Relaxed structures: MgSe

In MgSe, every Mg atom was replaced by Ca, Zn or Cd. Each began in the structure of MgSe, and the atoms and the lattice relaxed within its symmetry.

MgSe (Pmmn), relaxed in r2SCAN:
{"group": "Pmmn", "origin": 2, "cell": {"a": 4.226, "b": 13.014, "c": 6.146}, "sites": [["Mg", "2a", 0.25, 0.25, 0.0723], ["Mg", "4e", 0.25, 0.5992, 0.4324], ["Se", "2b", 0.25, 0.75, 0.1644], ["Se", "4e", 0.25, 0.0939, 0.3264]]}

MgSe (Pmmn), relaxed in PBEsol:
{"group": "Pmmn", "origin": 2, "cell": {"a": 4.208, "b": 12.976, "c": 6.186}, "sites": [["Mg", "2a", 0.25, 0.25, 0.0759], ["Mg", "4e", 0.25, 0.5999, 0.429], ["Se", "2b", 0.25, 0.75, 0.1602], ["Se", "4e", 0.25, 0.0946, 0.3303]]}

ZnSe (Pmmn), relaxed in r2SCAN:
{"group": "Pmmn", "origin": 2, "cell": {"a": 4.006, "b": 12.389, "c": 5.954}, "sites": [["Se", "2b", 0.25, 0.75, 0.1604], ["Se", "4e", 0.25, 0.0941, 0.3282], ["Zn", "2a", 0.25, 0.25, 0.0728], ["Zn", "4e", 0.25, 0.6054, 0.4351]]}

ZnSe (Pmmn), relaxed in PBEsol:
{"group": "Pmmn", "origin": 2, "cell": {"a": 3.986, "b": 12.281, "c": 5.975}, "sites": [["Se", "2b", 0.25, 0.75, 0.1519], ["Se", "4e", 0.25, 0.0956, 0.3377], ["Zn", "2a", 0.25, 0.25, 0.0795], ["Zn", "4e", 0.25, 0.6058, 0.4267]]}

CdSe (Pmmn), relaxed in r2SCAN:
{"group": "Pmmn", "origin": 2, "cell": {"a": 4.348, "b": 13.44, "c": 6.444}, "sites": [["Cd", "2a", 0.25, 0.25, 0.0854], ["Cd", "4e", 0.25, 0.6058, 0.4242], ["Se", "2b", 0.25, 0.75, 0.149], ["Se", "4e", 0.25, 0.0944, 0.339]]}

CdSe (Pmmn), relaxed in PBEsol:
{"group": "Pmmn", "origin": 2, "cell": {"a": 4.316, "b": 13.268, "c": 6.45}, "sites": [["Cd", "2a", 0.25, 0.25, 0.0919], ["Cd", "4e", 0.25, 0.6064, 0.4163], ["Se", "2b", 0.25, 0.75, 0.1405], ["Se", "4e", 0.25, 0.0958, 0.3488]]}
